Crystal record: Sn2SiGeO6 (C2/m)

Sn2SiGeO6 was modelled from MgGeO3 (Cmcm) by replacing Mg by Sn, then replacing 50% of the Ge by Si in an ordered pattern.

How was it computed?
rev-vdW-DF2: plane-wave DFT (VASP), gave the structure
HSE06+D3(BJ): hybrid DFT (VASP), at the rev-vdW-DF2 geometry
MACE-MPA-0+D3(BJ): machine-learned potential, relaxed for itself

Computing times, on virtual CPUs of a shared Intel Xeon server
Method | k-points | One run
rev-vdW-DF2 (VASP) | 9×9×4 | not given
r2SCAN+D3(BJ) (GPAW) | 9×9×4 | 11 min on 8 CPUs
r2SCAN0 (VASP) | 5×5×2 | not given
HSE06+D3(BJ) (VASP) | 5×5×2 | not given
MACE-MPA-0+D3(BJ) | n/a | under 1 s on 1 CPU
One run is the wall time to compute the 10-atom cell from scratch, at fixed geometry with those k-points, plus any analysis of its bands, orbitals and charges, which differs between methods.

A machine-learned potential finds that this structure, once disturbed, distorts and gains at least 40 meV per atom. A review of the runs doubts the band gap from r2SCAN+D3(BJ) (GPAW), as the k-points may have missed a band edge, or a crossing of bands.

Where are the atoms?
data_Sn2SiGeO6
_symmetry_space_group_name_H-M 'C2/m'
_symmetry_Int_Tables_number 12
_cell_length_a 11.47
_cell_length_b 2.857
_cell_length_c 7.345
_cell_angle_alpha 90
_cell_angle_beta 90.86
_cell_angle_gamma 90
loop_
_atom_site_label
_atom_site_fract_x
_atom_site_fract_y
_atom_site_fract_z
O1 0.0431 0 0.2397
O2 0.3902 0 0.4741
O3 0.3985 0 0.0295
Sn1 0.6999 0 0.2429
Si1 0 0 0
Ge1 0 0 0.5

What does the calculation predict?
Property | rev-vdW-DF2 | HSE06+D3(BJ) | MACE-MPA-0+D3(BJ)
Band gap (eV) | 0.53 | 0.69 | n/a
Formation energy (eV/atom) | −1.779 | n/a | −1.836
Volume per atom (Å³) | 12.04 | n/a | 12.79

In rev-vdW-DF2 the gap is nearly direct; the valence edge is mainly Sn s and O p; the conduction edge is mainly Sn p and O p. r2SCAN+D3(BJ) in the program GPAW disagrees on the band gap, giving 0.10 eV.

What is known of its stability?
At 0 K, rev-vdW-DF2 finds it unstable against strain.